Relaxed structures from a DFT study of As on O's site in MgO (Fm-3m)

They can include metastable forms and reference structures, such as a clean host or a free molecule. Learned potentials proposed many of the starting structures, and made any amorphous part.

A periodic cell (AsMg39O38, charge -1), relaxed in r2SCAN:
78
Lattice="-6.306 4.204 6.306 -6.306 -6.306 4.204 6.306 4.204 6.306" pbc="T T T"
O -2.117 -2.122 2.096
O -0.086 -0.085 2.103
Mg -2.122 -0.029 2.107
Mg -4.201 -4.206 4.011
O -4.203 -2.014 4.117
Mg -6.296 -6.287 4.218
Mg -2.11 -2.114 4.218
Mg -4.202 0.021 4.169
O -2.11 0.011 4.2
Mg 0.011 0.017 4.186
O -4.203 2.085 4.188
Mg -2.122 2.11 4.233
O -0.085 2.109 4.291
Mg 2.094 2.11 4.398
O -4.202 4.118 6.221
Mg -6.501 -4.198 6.299
As -4.202 -4.203 6.307
O -6.394 -2.014 6.3
O -2.012 -2.013 6.301
Mg -4.202 -1.908 6.297
Mg -6.334 0.025 6.291
O -4.203 0.049 6.291
Mg -2.071 0.024 6.292
O 0.018 0.023 6.311
O -6.288 2.099 6.326
Mg -4.202 2.087 6.29
O -2.117 2.098 6.326
Mg -0.028 2.116 6.329
O 0.011 4.209 6.314
O 4.196 4.21 6.314
O 2.103 2.117 6.355
O -8.415 -2.103 8.398
Mg -6.294 -2.114 8.391
Mg -2.113 -2.118 8.39
Mg -8.379 -0.01 8.383
O -6.289 0.008 8.385
Mg -4.203 0.018 8.419
O -2.118 0.007 8.385
Mg -0.028 -0.011 8.385
Mg -6.333 2.082 8.418
O -4.203 2.057 8.418
Mg -2.073 2.082 8.42
O 0.018 2.083 8.402
Mg 2.104 2.117 8.392
Mg -4.204 4.014 8.405
O -2.012 4.12 8.409
Mg 0.024 4.175 8.413
O 2.104 4.222 8.387
O -4.204 -2.011 8.493
O -8.319 -0.001 10.421
O -0.09 0 10.422
Mg -8.415 -2.086 10.524
Mg -4.203 -2.067 10.527
Mg -6.282 -0.004 10.478
O -4.203 0.022 10.524
Mg -2.124 -0.004 10.476
O -6.295 2.095 10.511
Mg -4.203 2.088 10.54
O -2.112 2.095 10.511
Mg 0.01 2.09 10.522
Mg -2.113 4.224 10.491
O 0.012 4.215 10.505
Mg 0.023 6.315 10.54
O -4.205 4.122 10.598
O -2.01 6.311 10.596
Mg -8.21 0.002 12.61
O -6.249 0.003 12.611
Mg -4.203 0.003 12.611
O -2.156 0.002 12.611
Mg -6.282 2.136 12.604
O -4.203 2.09 12.63
Mg -2.124 2.136 12.603
Mg -4.203 4.193 12.627
O -2.118 4.227 12.615
Mg -2.073 6.321 12.632
O -6.295 2.102 14.704
Mg -4.202 2.072 14.695
O -4.203 4.193 14.665

A periodic cell (AsMg39O38, charge +1, atomic moments summing to 1.4 μB), relaxed in r2SCAN:
78
Lattice="-6.306 4.204 6.306 -6.306 -6.306 4.204 6.306 4.204 6.306" pbc="T T T"
O -2.116 -2.127 2.117
O -0.058 -0.054 2.096
Mg -2.134 -0.038 2.109
Mg -4.243 -4.252 3.94
O -4.203 -2.106 4.207
Mg -2.102 -2.106 4.219
Mg -4.203 0.021 4.181
O -2.107 0.01 4.202
Mg 0.002 0.009 4.186
O -4.2 2.096 4.194
Mg -2.123 2.111 4.221
O 0.001 2.108 4.201
Mg 2.143 2.156 4.465
O -4.209 4.153 6.247
Mg -6.567 -4.24 6.264
As -4.202 -4.201 6.307
O -6.312 -2.096 6.301
O -2.042 -2.044 6.309
Mg -4.162 -1.844 6.344
Mg -6.326 0.024 6.296
Mg -2.066 0.037 6.293
O 0.016 0.03 6.288
O -4.202 0.073 6.297
O -6.297 2.102 6.322
Mg -4.2 2.092 6.278
O -2.095 2.113 6.312
Mg -0.014 2.118 6.329
O 0.003 4.207 6.314
O 4.197 4.206 6.316
O 2.108 2.118 6.381
O -8.408 -2.101 8.397
Mg -6.3 -2.106 8.399
Mg -2.089 -2.094 8.413
Mg -8.392 -0.011 8.382
O -6.311 -0.006 8.399
Mg -4.206 0.014 8.432
O -2.109 0.005 8.389
Mg -0.032 -0.005 8.37
O -4.203 2.032 8.414
Mg -6.34 2.07 8.418
Mg -2.08 2.083 8.415
O 0.004 2.097 8.415
Mg 2.102 2.111 8.408
Mg -4.244 3.95 8.366
O -2.094 4.203 8.409
Mg 0.026 4.182 8.415
O 2.102 4.197 8.416
O -4.197 -2.047 8.464
Mg -8.412 -2.094 10.515
Mg -4.202 -2.061 10.546
Mg -0.01 -2.106 10.502
O -8.406 -0.002 10.51
Mg -6.283 -0.005 10.489
O -4.206 0.011 10.517
Mg -2.135 -0.001 10.473
O -0.053 -0.007 10.455
O -6.298 2.096 10.509
Mg -4.203 2.086 10.529
O -2.109 2.106 10.508
Mg 0.001 2.094 10.519
O -4.203 4.213 10.504
Mg -2.101 4.218 10.498
O 0.009 4.205 10.509
Mg 0.035 6.311 10.544
O -2.046 6.318 10.563
O -6.227 0.002 12.614
Mg -4.203 0.002 12.611
O -2.18 0.002 12.607
Mg -6.271 2.145 12.602
O -4.201 2.114 12.601
Mg -2.126 2.129 12.602
Mg -4.201 4.2 12.609
O -2.104 4.214 12.602
Mg -2.067 6.315 12.647
Mg -8.145 0.042 12.651
O -4.208 4.193 14.636
O -6.297 2.105 14.701
Mg -4.204 2.067 14.675

A periodic cell (AsMg39O38, charge +3), relaxed in r2SCAN:
78
Lattice="-6.306 4.204 6.306 -6.306 -6.306 4.204 6.306 4.204 6.306" pbc="T T T"
O -2.116 -2.169 2.142
O 0.007 -0.202 2.115
Mg -2.265 -0.207 2.234
Mg -4.206 -4.217 4.027
Mg -2.078 -2.149 4.24
Mg -4.217 0.023 4.222
O -2.081 0.007 4.216
Mg 0.021 -0.046 4.191
O -4.197 2.118 4.22
Mg -2.127 2.126 4.182
O 0.16 2.223 4.212
O -4.198 -2.155 4.282
Mg 2.304 2.162 4.458
Mg -7.041 -4.956 5.561
O -2.053 -2.111 6.321
Mg -6.281 0.046 6.305
O -4.169 0.06 6.304
Mg -2.032 0.069 6.281
O 0.037 0.05 6.258
O -6.272 2.065 6.291
Mg -4.148 2.089 6.297
O -2.047 2.141 6.275
O 0.019 4.226 6.347
O -6.148 -2.099 6.425
Mg -4.003 -1.859 6.352
Mg 0.042 2.143 6.366
O 2.171 2.138 6.38
As -5.489 -3.812 6.699
O -2.094 0.022 8.338
Mg 0.009 -0.002 8.32
O -8.367 -2.098 8.406
Mg -2.035 -2.064 8.415
Mg -8.397 -0.017 8.395
O -6.299 0.011 8.418
Mg -4.206 0.038 8.404
Mg -6.298 2.034 8.431
O -4.163 2.069 8.417
Mg -2.067 2.127 8.378
O 0.012 2.114 8.4
Mg 2.087 2.067 8.418
Mg -4.204 4.034 8.419
Mg 0.019 4.195 8.425
O 2.082 4.171 8.45
O -2.134 4.251 8.427
O -4.123 -2.031 8.498
Mg -6.292 -1.972 8.555
O 0.002 -0.01 10.302
Mg -2.262 0.121 10.304
Mg -8.398 -2.083 10.529
Mg -6.287 0.018 10.54
O -4.223 0.022 10.505
O -6.294 2.086 10.531
Mg -4.21 2.113 10.53
O -2.075 2.11 10.514
Mg 0.018 2.082 10.46
Mg -2.073 4.197 10.518
O 0.016 4.168 10.531
O -4.189 4.287 10.476
O -2.047 6.337 10.532
Mg 0.041 6.268 10.487
O -10.498 -2.069 10.551
Mg -4.178 -2.049 10.576
O -1.97 -1.998 10.631
O -8.445 -0.01 10.569
Mg 0.129 8.225 12.414
Mg -8.252 0.007 12.638
O -6.268 -0.015 12.622
Mg -4.227 0.009 12.617
O -2.241 0.016 12.628
Mg -6.264 2.113 12.601
O -4.192 2.128 12.591
Mg -2.124 2.086 12.613
Mg -4.173 4.201 12.611
O -2.056 4.182 12.604
Mg -2.029 6.287 12.677
O -6.27 2.082 14.657
Mg -4.167 2.096 14.655
O -4.183 4.189 14.664

A periodic cell (AsMg39O38, atomic moments summing to 0.7 μB), relaxed in r2SCAN:
78
Lattice="-6.306 4.204 6.306 -6.306 -6.306 4.204 6.306 4.204 6.306" pbc="T T T"
Mg 0.003 0.002 0.004
O -2.12 -2.125 2.097
O -0.081 -0.082 2.101
Mg -2.131 -0.039 2.104
Mg -4.158 -4.252 3.973
O -4.199 -2.075 4.171
Mg -2.099 -2.11 4.209
Mg -4.203 0.012 4.177
O -2.112 0.004 4.2
Mg 0.002 0.009 4.192
O -4.205 2.085 4.187
Mg -2.131 2.106 4.238
O -0.08 2.106 4.283
Mg 2.061 2.151 4.429
O -4.202 4.124 6.224
Mg -6.534 -4.241 6.345
As -4.2 -4.204 6.305
O -6.345 -2.064 6.303
O -2.017 -2.02 6.3
Mg -4.164 -1.877 6.34
Mg -6.324 0.017 6.288
Mg -2.062 0.031 6.296
O 0.023 0.025 6.305
O -4.197 0.058 6.295
O -6.303 2.096 6.308
Mg -4.205 2.084 6.279
O -2.114 2.104 6.33
Mg -0.03 2.115 6.337
O 0.009 4.208 6.317
O 4.201 4.206 6.308
O 2.102 2.117 6.365
O -8.412 -2.105 8.391
Mg -6.303 -2.109 8.399
Mg -2.101 -2.104 8.398
Mg -8.374 -0.012 8.37
O -6.29 -0.002 8.379
Mg -4.198 0.018 8.429
O -2.1 0.006 8.4
Mg -0.015 -0.009 8.389
O -4.206 2.045 8.414
Mg -6.342 2.071 8.411
Mg -2.078 2.085 8.42
O 0.01 2.087 8.416
Mg 2.101 2.108 8.401
Mg -4.24 3.98 8.367
O -2.058 4.167 8.404
Mg 0.021 4.179 8.415
O 2.101 4.203 8.403
O -4.201 -2.023 8.483
O -8.322 -0.004 10.425
Mg -8.406 -2.094 10.512
Mg -4.201 -2.062 10.537
Mg -6.272 -0.003 10.47
O -4.198 0.019 10.522
Mg -2.117 -0.004 10.488
O -0.031 -0.009 10.477
O -6.292 2.099 10.508
Mg -4.201 2.092 10.533
O -2.105 2.098 10.509
Mg 0.014 2.084 10.528
O -4.205 4.178 10.536
Mg -2.112 4.222 10.486
O 0.006 4.207 10.505
O -2.066 6.315 10.537
Mg 0.019 6.31 10.526
Mg -8.177 0.038 12.566
O -6.239 0.004 12.606
Mg -4.202 0 12.61
O -2.166 -0.003 12.612
Mg -6.273 2.142 12.604
O -4.199 2.103 12.611
Mg -2.118 2.128 12.6
Mg -4.198 4.198 12.612
O -2.107 4.219 12.598
Mg -2.082 6.316 12.625
O -4.2 4.19 14.649
O -6.298 2.1 14.706
Mg -4.203 2.064 14.681

A periodic cell (AsMg39O38, charge +2, atomic moments summing to 2.2 μB), relaxed in r2SCAN:
78
Lattice="-6.306 4.204 6.306 -6.306 -6.306 4.204 6.306 4.204 6.306" pbc="T T T"
O -2.102 -2.113 2.117
Mg -2.135 -0.028 2.11
O -0.002 0.003 2.105
Mg -4.205 -4.213 3.913
O -4.203 -2.109 4.21
Mg -2.094 -2.101 4.208
Mg -4.202 0.039 4.177
O -2.106 0.009 4.204
Mg -0.005 0.004 4.197
O -4.202 2.114 4.211
Mg -2.135 2.113 4.232
O 0 2.108 4.2
Mg 2.105 2.116 4.492
Mg -6.6 -4.202 6.303
As -4.203 -4.202 6.305
O -6.308 -2.1 6.3
O -2.098 -2.1 6.301
Mg -4.203 -1.809 6.299
Mg -6.331 0.038 6.294
Mg -2.075 0.037 6.293
O 0.002 0.016 6.288
O -4.203 0.088 6.295
O -6.304 2.118 6.319
Mg -4.203 2.1 6.288
O -2.101 2.118 6.317
Mg -0.024 2.115 6.34
O 0.006 4.206 6.312
O 4.2 4.206 6.313
O 2.104 2.117 6.39
O -8.411 -2.099 8.399
Mg -6.309 -2.103 8.405
O -4.203 -2.102 8.403
Mg -2.095 -2.103 8.406
Mg -8.382 -0.009 8.371
O -6.305 -0.011 8.394
Mg -4.203 0.006 8.423
O -2.102 -0.011 8.392
Mg -0.025 -0.009 8.37
O -4.203 2.019 8.416
Mg -6.331 2.07 8.417
Mg -2.075 2.069 8.417
O 0.002 2.091 8.421
Mg 2.103 2.119 8.403
Mg -4.203 3.916 8.411
O -2.098 4.207 8.411
Mg 0.035 4.176 8.416
O 2.103 4.197 8.42
O -10.509 -2.098 10.511
Mg -8.402 -2.096 10.51
Mg -4.203 -2.071 10.547
Mg -0.005 -2.096 10.509
O -8.406 -0.001 10.511
Mg -6.271 -0.006 10.479
O -4.203 -0.008 10.501
Mg -2.135 -0.006 10.477
O -0.003 -0.001 10.507
O -6.3 2.098 10.507
Mg -4.204 2.067 10.534
O -2.107 2.099 10.507
Mg -0.006 2.103 10.513
O -4.203 4.216 10.501
Mg -2.094 4.208 10.504
O 0.007 4.212 10.511
O -2.096 6.312 10.511
Mg 0.036 6.317 10.54
Mg -8.112 0.002 12.613
O -6.214 0.002 12.611
Mg -4.203 0.002 12.611
O -2.192 0.002 12.61
Mg -6.271 2.135 12.601
O -4.203 2.113 12.597
Mg -2.135 2.135 12.601
Mg -4.203 4.191 12.614
O -2.101 4.22 12.596
Mg -2.074 6.319 12.647
O -4.204 4.194 14.627
O -6.3 2.105 14.704
Mg -4.203 2.075 14.674

A periodic cell (AsMg39O38, charge +5), relaxed in r2SCAN:
78
Lattice="-6.306 4.204 6.306 -6.306 -6.306 4.204 6.306 4.204 6.306" pbc="T T T"
O -2.086 -2.124 2.122
Mg -2.209 -0.102 2.143
O 0.019 -0.031 2.103
Mg -4.187 -4.231 4.033
O 0.158 2.184 4.041
Mg -4.231 0.102 4.141
O -4.187 -2.155 4.207
Mg -2.015 -2.146 4.156
Mg 0.019 -0.082 4.193
O -2.088 0.017 4.213
O -4.226 2.131 4.213
Mg -2.221 2.118 4.203
Mg 2.444 1.798 4.634
Mg -6.791 -4.553 5.945
Mg -3.832 -1.657 6.007
O -2.029 -2.137 6.286
Mg -6.304 0.113 6.293
O -4.201 0.124 6.292
Mg -1.982 0.127 6.289
O 0.038 0.053 6.259
O -6.291 2.124 6.312
Mg -4.19 2.144 6.296
O -2.047 2.148 6.272
O 0.02 4.191 6.319
O -6.186 -2.285 6.374
Mg 0.024 2.126 6.422
O 2.121 2.118 6.419
Mg -2.13 4.212 6.352
Mg 2.098 4.205 6.434
As -5.037 -3.429 7.064
O -4.276 -2.287 8.178
O -2.134 -0.041 8.346
O -8.432 -2.109 8.388
Mg -1.997 -2.116 8.381
Mg -8.43 0.013 8.384
O -6.299 -0.004 8.375
Mg -0.002 -0.017 8.375
Mg -4.216 0.105 8.371
Mg -6.291 2.087 8.413
O -4.181 2.087 8.409
Mg -2.087 2.096 8.406
O -0.009 2.087 8.427
Mg 2.099 2.08 8.435
Mg -4.189 4.036 8.415
O -2.128 4.236 8.432
Mg 0.01 4.186 8.433
O 2.08 4.181 8.441
Mg -6.508 -1.924 8.598
O -4.227 -0.057 10.434
Mg -2.22 -0.013 10.376
Mg 0.013 2.068 10.443
O -2.119 -2.099 10.497
O -8.428 -0.016 10.546
Mg -6.278 0.014 10.524
O 0.019 -0.024 10.461
O -6.278 2.081 10.495
Mg -4.2 2.069 10.512
O -2.073 2.051 10.531
Mg -2.023 4.118 10.506
O -4.184 4.184 10.486
O 0.024 4.153 10.549
O -2.049 6.301 10.487
Mg 0.035 6.306 10.51
O -10.51 -2.057 10.567
Mg 0.033 8.35 12.535
Mg -8.206 -0.022 12.604
O -6.257 -0.023 12.61
Mg -4.248 0.003 12.601
O -2.249 -0.015 12.616
Mg -6.263 2.102 12.597
O -4.222 2.092 12.59
Mg -2.218 2.087 12.601
O -2.083 4.185 12.595
Mg -4.212 4.117 12.687
Mg -2.005 6.324 12.71
O -6.287 2.104 14.69
Mg -4.222 2.088 14.698
O -4.202 4.185 14.688

A periodic cell (AsMg39O38, charge +4, atomic moments summing to 0.7 μB), relaxed in r2SCAN:
78
Lattice="-6.306 4.204 6.306 -6.306 -6.306 4.204 6.306 4.204 6.306" pbc="T T T"
O -2.103 -2.155 2.144
O 0.055 -0.127 2.136
Mg -2.294 -0.211 2.263
Mg -4.176 -4.218 4.024
Mg -2.065 -2.151 4.239
Mg 0.021 -0.059 4.208
Mg -4.225 0.034 4.224
O -2.081 0.009 4.225
O -4.2 2.121 4.222
Mg -2.151 2.127 4.196
O 0.124 2.214 4.168
O -4.194 -2.156 4.291
Mg 2.324 2.11 4.485
Mg -7.103 -5.001 5.514
O -2.053 -2.127 6.316
Mg -3.983 -1.834 6.301
Mg -6.292 0.071 6.305
O -4.181 0.064 6.305
Mg -2.024 0.072 6.285
O 0.039 0.053 6.262
O -6.272 2.082 6.302
Mg -4.143 2.092 6.301
O -2.045 2.138 6.279
O 0.024 4.214 6.343
O -6.184 -2.145 6.414
Mg 0.033 2.136 6.39
O 2.162 2.142 6.387
Mg 2.117 4.242 6.375
As -5.537 -3.784 6.731
O -2.097 0.003 8.343
Mg 0.016 -0.004 8.336
O -8.369 -2.096 8.405
O -4.165 -2.117 8.405
Mg -2.03 -2.078 8.4
Mg -8.394 -0.008 8.393
O -6.297 0.012 8.406
Mg -4.218 0.036 8.385
Mg -6.289 2.054 8.432
O -4.162 2.069 8.418
Mg -2.067 2.127 8.378
O 0.01 2.104 8.412
Mg 2.085 2.065 8.424
Mg -4.176 4.031 8.418
Mg 0.021 4.194 8.428
O -2.125 4.253 8.429
O 2.075 4.172 8.453
Mg -6.329 -1.954 8.572
Mg -2.292 0.137 10.289
O 0.051 0.009 10.372
Mg -8.396 -2.085 10.531
Mg -6.283 0.02 10.537
O -4.229 -0.003 10.483
O -6.288 2.091 10.524
Mg -4.214 2.115 10.525
O -2.078 2.108 10.514
Mg 0.016 2.094 10.45
Mg -2.066 4.194 10.52
O 0.016 4.168 10.541
O -4.187 4.298 10.475
O -2.046 6.335 10.521
Mg 0.046 6.271 10.487
O -10.481 -2.067 10.553
O -1.971 -1.99 10.63
O -8.432 -0.009 10.569
Mg 0.164 8.225 12.403
Mg -8.214 -0.002 12.629
O -6.252 -0.014 12.619
Mg -4.225 0.008 12.617
O -2.22 0.028 12.643
Mg -6.256 2.114 12.602
O -4.193 2.125 12.585
Mg -2.148 2.098 12.611
Mg -4.174 4.197 12.622
O -2.058 4.188 12.605
Mg -2.023 6.295 12.685
O -6.267 2.093 14.661
Mg -4.161 2.099 14.654
O -4.18 4.193 14.668

A periodic cell (AsMg80O79, charge -1), relaxed in r2SCAN:
160
Lattice="-4.204 8.408 8.408 -8.408 8.408 -4.204 -4.204 -8.408 8.408" pbc="T T T"
O -6.306 6.242 -2.102
Mg -8.44 6.277 -2.102
O -8.503 8.312 -2.104
O -4.206 2.102 -0.014
Mg -2.127 2.102 -0.036
Mg -8.406 4.204 0
O -6.302 4.195 0.001
Mg -4.205 4.204 -0.002
O -8.413 6.288 0.004
Mg -6.307 6.278 0.033
Mg -8.399 8.418 -0.013
O -10.504 2.102 2.042
Mg -6.305 0.003 2.112
O -4.208 -0.003 2.1
Mg -2.13 -0.032 2.098
Mg -8.372 2.102 2.078
O -6.277 2.102 2.078
Mg -4.209 2.102 2.094
O -2.163 2.102 2.096
Mg -10.505 4.236 2.075
O -8.399 4.207 2.086
Mg -6.305 4.201 2.112
O -4.208 4.207 2.1
O -10.51 6.331 2.076
Mg -8.408 6.306 2.102
O -6.306 6.28 2.128
Mg -10.512 8.411 2.092
O -8.418 8.404 2.119
Mg -6.311 8.375 2.13
O -10.54 10.51 2.127
Mg -8.445 10.51 2.127
Mg -10.512 12.609 2.092
Mg -10.505 2.102 4.009
O -10.508 -0.095 4.11
O -8.31 2.102 4.112
O -10.508 4.3 4.11
O -2.1 -4.201 4.201
Mg -6.306 -2.095 4.21
O -4.204 -2.102 4.204
Mg -2.102 -2.095 4.198
Mg -12.6 0.01 4.213
Mg -8.416 0.01 4.217
O -6.286 -0.002 4.205
Mg -4.204 -0.006 4.204
O -2.122 -0.001 4.203
Mg -6.276 2.102 4.179
O -4.204 2.102 4.204
Mg -2.131 2.102 4.23
Mg -12.6 4.194 4.212
Mg -8.416 4.194 4.217
O -6.286 4.205 4.205
Mg -4.204 4.21 4.204
O -2.123 4.206 4.203
Mg -10.51 6.335 4.172
O -8.403 6.324 4.201
Mg -6.307 6.299 4.21
O -4.204 6.306 4.204
O -10.514 8.417 4.203
Mg -8.41 8.408 4.204
O -6.309 8.405 4.208
O -12.611 10.51 4.219
Mg -10.522 10.51 4.208
O -8.423 10.51 4.206
O -10.514 12.603 4.204
Mg -6.297 -4.207 6.305
O -4.203 -4.203 6.286
Mg -8.376 -2.131 6.307
O -6.28 -2.128 6.306
Mg -4.198 -2.109 6.306
Mg -10.511 -0.198 6.305
O -8.313 -0.096 6.308
Mg -6.278 -0.033 6.311
O -4.2 -0.003 6.308
Mg -12.808 2.103 6.3
As -10.509 2.102 6.308
Mg -8.212 2.102 6.31
O -6.246 2.102 6.313
Mg -4.199 2.102 6.315
Mg -6.278 4.237 6.311
O -4.2 4.207 6.308
O -12.707 4.299 6.303
O -8.314 4.299 6.308
Mg -10.511 4.402 6.304
Mg -12.645 6.335 6.306
Mg -8.376 6.334 6.307
O -6.281 6.331 6.307
Mg -4.198 6.313 6.307
O -10.511 6.369 6.306
O -12.613 8.417 6.31
Mg -10.511 8.42 6.306
O -8.408 8.417 6.303
Mg -6.297 8.411 6.305
Mg -12.609 10.51 6.317
O -10.511 10.51 6.306
Mg -8.413 10.51 6.296
O -12.613 12.603 6.31
Mg -10.51 12.6 6.306
O -8.408 12.603 6.303
O -4.297 -6.306 8.311
O -6.323 -4.2 8.399
O -8.405 -2.12 8.413
Mg -6.307 -2.102 8.408
O -4.208 -2.084 8.403
Mg -8.421 0.011 8.399
O -6.29 -0.004 8.418
Mg -4.204 0 8.41
Mg -6.282 2.102 8.445
Mg -12.604 4.194 8.396
Mg -8.422 4.193 8.399
O -6.29 4.208 8.418
Mg -4.204 4.204 8.41
O -12.617 6.324 8.412
Mg -10.511 6.334 8.44
O -8.405 6.324 8.413
Mg -6.307 6.306 8.408
O -4.208 6.288 8.404
Mg -12.611 8.408 8.408
O -10.507 8.416 8.409
Mg -8.409 8.408 8.407
O -6.323 8.404 8.399
Mg -14.706 10.51 8.404
O -12.598 10.51 8.407
Mg -10.499 10.51 8.404
O -10.513 -0.096 8.503
O -12.71 2.102 8.501
O -8.316 2.102 8.506
O -10.513 4.299 8.503
Mg -10.517 2.102 8.605
Mg -6.334 -4.171 10.505
Mg -8.415 -2.095 10.51
O -6.332 -2.077 10.51
O -8.41 -0.002 10.531
Mg -6.316 0.002 10.512
Mg -8.383 2.102 10.54
O -6.282 2.102 10.54
O -12.622 4.208 10.527
Mg -10.515 4.237 10.538
O -8.409 4.205 10.531
Mg -6.316 4.201 10.512
O -14.714 6.281 10.484
Mg -12.612 6.306 10.51
O -10.511 6.331 10.536
Mg -8.415 6.298 10.51
O -6.332 6.281 10.51
Mg -14.71 8.376 10.483
O -12.603 8.404 10.494
O -10.517 2.102 10.571
Mg -6.306 -2.109 12.606
Mg -8.408 -0.006 12.612
O -6.304 -0.003 12.609
Mg -10.519 2.102 12.617
O -8.408 2.102 12.612
Mg -12.614 4.204 12.612
O -10.513 4.207 12.616
Mg -8.408 4.21 12.612
Mg -14.714 6.278 12.58
O -12.607 6.288 12.609
O -8.407 -0.001 14.694
O -10.535 2.102 14.685
Mg -8.434 2.102 14.685

A periodic cell (AsMg80O79, charge +1, atomic moments summing to 1.4 μB), relaxed in r2SCAN:
160
Lattice="-4.204 8.408 8.408 -8.408 8.408 -4.204 -4.204 -8.408 8.408" pbc="T T T"
O -6.312 6.221 -2.107
Mg -8.45 6.259 -2.105
O -8.467 8.348 -2.114
O -4.218 2.102 -0.007
Mg -2.148 2.099 -0.045
Mg -8.408 4.199 -0.002
O -6.31 4.193 0.007
Mg -4.213 4.201 0
O -8.405 6.3 -0.001
Mg -6.309 6.271 0.022
Mg -8.407 8.407 -0.008
O -10.511 2.097 2.023
Mg -6.311 0.005 2.114
O -4.219 -0.003 2.107
Mg -2.148 -0.042 2.097
Mg -8.385 2.102 2.072
O -6.307 2.103 2.106
Mg -4.226 2.101 2.098
O -2.183 2.096 2.092
Mg -10.508 4.227 2.071
O -8.413 4.199 2.104
Mg -6.31 4.204 2.108
O -4.216 4.209 2.1
O -10.505 6.31 2.098
Mg -8.408 6.306 2.102
O -6.31 6.302 2.105
Mg -10.506 8.409 2.096
O -8.403 8.413 2.099
Mg -6.308 8.385 2.132
O -10.509 10.509 2.097
Mg -8.431 10.51 2.132
Mg -10.505 12.607 2.089
Mg -10.553 2.055 3.937
O -10.521 -0.062 4.143
O -2.1 -4.199 4.199
Mg -6.308 -2.093 4.216
O -4.205 -2.098 4.211
Mg -2.103 -2.1 4.203
Mg -8.416 -0.001 4.206
O -6.31 0.009 4.218
Mg -4.205 -0.002 4.208
O -2.105 0.003 4.199
O -8.406 2.102 4.206
Mg -6.276 2.104 4.189
O -4.204 2.102 4.204
Mg -2.132 2.1 4.218
O -10.51 4.208 4.203
Mg -8.409 4.205 4.212
O -6.303 4.201 4.208
Mg -4.203 4.206 4.199
O -2.098 4.194 4.189
O -12.605 6.307 4.208
Mg -10.507 6.341 4.182
O -8.411 6.312 4.205
Mg -6.304 6.304 4.205
O -4.203 6.302 4.196
Mg -12.603 8.411 4.203
O -10.506 8.419 4.197
Mg -8.407 8.413 4.205
O -6.308 8.403 4.208
O -12.598 10.509 4.21
Mg -10.51 10.51 4.205
O -8.415 10.511 4.208
Mg -12.604 12.607 4.202
O -10.507 12.599 4.195
Mg -6.304 -4.202 6.308
O -4.198 -4.205 6.304
Mg -8.388 -2.137 6.308
O -6.302 -2.104 6.313
Mg -4.199 -2.104 6.308
Mg -10.554 -0.27 6.261
O -8.406 -0.003 6.307
Mg -6.271 -0.021 6.312
O -4.192 -0.005 6.308
Mg -12.88 2.058 6.258
As -10.509 2.103 6.307
O -6.225 2.108 6.316
Mg -4.183 2.103 6.31
O -12.614 4.207 6.304
Mg -6.26 4.246 6.31
O -4.189 4.208 6.301
O -8.349 4.264 6.318
Mg -10.466 4.473 6.35
Mg -12.632 6.341 6.304
O -6.286 6.323 6.306
Mg -4.197 6.306 6.296
O -10.504 6.39 6.31
Mg -8.366 6.353 6.309
O -12.614 8.417 6.302
Mg -10.508 8.433 6.306
O -8.403 8.42 6.306
Mg -6.303 8.409 6.301
Mg -12.604 10.509 6.312
O -10.51 10.51 6.305
Mg -8.416 10.51 6.299
O -12.617 12.599 6.306
Mg -10.512 12.586 6.305
O -8.406 12.603 6.309
Mg -8.14 2.146 6.353
O -4.263 -6.317 8.347
O -6.313 -4.205 8.41
Mg -4.204 -4.21 8.408
O -8.415 -2.103 8.403
Mg -6.306 -2.102 8.408
O -10.51 -0.004 8.409
Mg -8.409 0.005 8.407
O -6.299 0.001 8.405
O -12.613 2.102 8.406
Mg -12.603 4.205 8.405
Mg -8.389 4.224 8.428
O -6.292 4.206 8.412
O -12.608 6.311 8.401
O -8.408 6.32 8.412
Mg -6.306 6.306 8.408
O -4.204 6.292 8.403
Mg -12.612 8.412 8.402
O -10.513 8.421 8.417
Mg -8.416 8.413 8.41
O -6.32 8.406 8.404
Mg -4.222 8.388 8.388
O -12.605 10.509 8.403
Mg -10.51 10.51 8.407
O -8.349 2.113 8.468
Mg -6.26 2.104 8.452
O -10.498 4.266 8.468
Mg -10.508 6.353 8.451
Mg -10.466 2.149 8.674
Mg -6.34 -4.183 10.504
Mg -8.413 -2.1 10.507
O -6.31 -2.1 10.503
O -8.414 0.001 10.511
Mg -6.307 -0.002 10.508
O -6.29 2.101 10.527
O -12.608 4.2 10.514
O -8.41 4.207 10.525
Mg -6.309 4.203 10.515
O -14.709 6.285 10.485
Mg -12.612 6.306 10.51
O -10.515 6.327 10.534
Mg -8.415 6.306 10.519
O -6.326 6.289 10.51
Mg -14.714 8.364 10.463
O -12.615 8.412 10.505
O -10.509 2.107 10.588
Mg -8.37 2.104 10.552
Mg -10.51 4.248 10.556
Mg -6.304 -2.111 12.6
Mg -8.41 -0.008 12.607
O -6.306 -0.01 12.597
Mg -10.518 2.104 12.626
O -8.408 2.102 12.612
Mg -6.298 2.1 12.597
Mg -12.612 4.2 12.618
O -10.51 4.214 12.626
Mg -8.406 4.212 12.616
Mg -14.716 6.259 12.568
O -12.616 6.301 12.618
O -8.406 -0.003 14.698
O -10.526 2.103 14.696
Mg -8.446 2.1 14.671
